Relaxed structures: OsZr

One point defect at a time was put into OsZr: Os vacancy; Zr-on-Os antisite; Zr vacancy. The perfect cell has 32 atoms. Its lattice was held, and the atoms relaxed.

A neutral Os vacancy in OsZr (Pm-3m), 32-atom cell, relaxed in PBE (GPAW):
{"group": "Fm-3m", "cell": {"a": 13.105}, "sites": [["Os", "4b", 0, 0, 0.5], ["Os", "8c", 0.25, 0.25, 0.25], ["Os", "24d", 0, 0.25, 0.25], ["Os", "24e", 0, 0, 0.2505], ["Zr", "32f", 0.1226, 0.1226, 0.1226], ["Zr", "32f", 0.1253, 0.1253, 0.3747]]}

A neutral Zr-on-Os antisite in OsZr (Pm-3m), 32-atom cell, relaxed in PBE (GPAW):
{"group": "Fm-3m", "cell": {"a": 13.105}, "sites": [["Os", "4b", 0, 0, 0.5], ["Os", "8c", 0.25, 0.25, 0.25], ["Os", "24d", 0, 0.25, 0.25], ["Os", "24e", 0, 0, 0.2503], ["Zr", "4a", 0, 0, 0], ["Zr", "32f", 0.124, 0.124, 0.376], ["Zr", "32f", 0.1274, 0.1274, 0.1274]]}

A neutral Zr vacancy in OsZr (Pm-3m), 32-atom cell, relaxed in PBE (GPAW):
{"group": "Fm-3m", "cell": {"a": 13.105}, "sites": [["Os", "32f", 0.1241, 0.1241, 0.1241], ["Os", "32f", 0.127, 0.127, 0.373], ["Zr", "4a", 0, 0, 0], ["Zr", "8c", 0.25, 0.25, 0.25], ["Zr", "24d", 0, 0.25, 0.25], ["Zr", "24e", 0, 0, 0.2576]]}
